Relaxed structures: NbAs2

Films of NbAs2 with (110) faces were cut to different thicknesses. Each has the bulk's composition, and bare surfaces. The in-plane lattice was held at the bulk's, and all atoms relaxed.

NbAs2 (I4/mmm), relaxed in PBEsol (VASP):
{"group": "I4/mmm", "cell": {"a": 3.4, "c": 8.476}, "sites": [["As", "4e", 0, 0, 0.3382], ["Nb", "2a", 0, 0, 0]]}

NbAs2 (I4/mmm), relaxed in PBE (CP2K):
{"group": "I4/mmm", "cell": {"a": 3.453, "c": 8.612}, "sites": [["As", "4e", 0, 0, 0.339], ["Nb", "2a", 0, 0, 0]]}

The (110) surface of NbAs2 (I4/mmm), 4.8 Å film, relaxed in PBEsol (VASP):
6
Lattice="4.8081 0 0 -2.4041 4.238 0 0 0 15.3994" pbc="T T F"
As 0 1.347 6.402
As 2.404 2.892 6.402
Nb 2.404 0 6.758
Nb 0 0 8.641
As 2.404 1.347 8.998
As 0 2.892 8.998

The (110) surface of NbAs2 (I4/mmm), 7.2 Å film, relaxed in PBEsol (VASP):
9
Lattice="4.8081 0 0 -2.4041 4.238 0 0 0 17.7988" pbc="T T F"
As 0 1.339 6.375
As 2.404 2.899 6.375
Nb 2.404 0 6.723
Nb 0 0 8.899
As 2.404 1.407 8.899
As 0 2.831 8.899
Nb 2.404 0 11.076
As 0 1.339 11.423
As 2.404 2.899 11.423

The (110) surface of NbAs2 (I4/mmm), 9.6 Å film, relaxed in PBEsol (VASP):
12
Lattice="4.8081 0 0 -2.4041 4.238 0 0 0 20.1983" pbc="T T F"
As 0 1.343 6.402
As 2.404 2.895 6.402
Nb 2.404 0 6.741
Nb 0 0 8.912
As 2.404 1.384 8.874
As 0 2.854 8.874
Nb 2.404 0 11.286
As 0 1.384 11.324
As 2.404 2.854 11.324
Nb 0 0 13.457
As 2.404 1.343 13.796
As 0 2.895 13.796

The (110) surface of NbAs2 (I4/mmm), 12.0 Å film, relaxed in PBEsol (VASP):
15
Lattice="4.8081 0 0 -2.4041 4.238 0 0 0 22.5977" pbc="T T F"
As 0 1.341 6.381
As 2.404 2.897 6.381
Nb 2.404 0 6.712
Nb 0 0 8.909
As 2.404 1.391 8.869
As 0 2.847 8.869
Nb 2.404 0 11.299
As 0 1.353 11.299
As 2.404 2.885 11.299
Nb 0 0 13.689
As 2.404 1.391 13.728
As 0 2.847 13.728
Nb 2.404 0 15.885
As 0 1.341 16.217
As 2.404 2.897 16.217

The (110) surface of NbAs2 (I4/mmm), 12.0 Å film, relaxed in PBE (CP2K):
15
Lattice="4.8829 0 0 -2.4414 4.3068 0 0 0 22.5977" pbc="T T F"
As 0 1.35 6.309
As 2.441 2.956 6.309
Nb 2.441 0 6.647
As 2.441 1.41 8.831
As 0 2.897 8.831
Nb 0 0 8.862
Nb 2.441 0 11.299
As 0 1.366 11.299
As 2.441 2.941 11.299
Nb 0 0 13.735
As 2.441 1.41 13.767
As 0 2.897 13.767
Nb 2.441 0 15.951
As 0 1.35 16.289
As 2.441 2.956 16.289
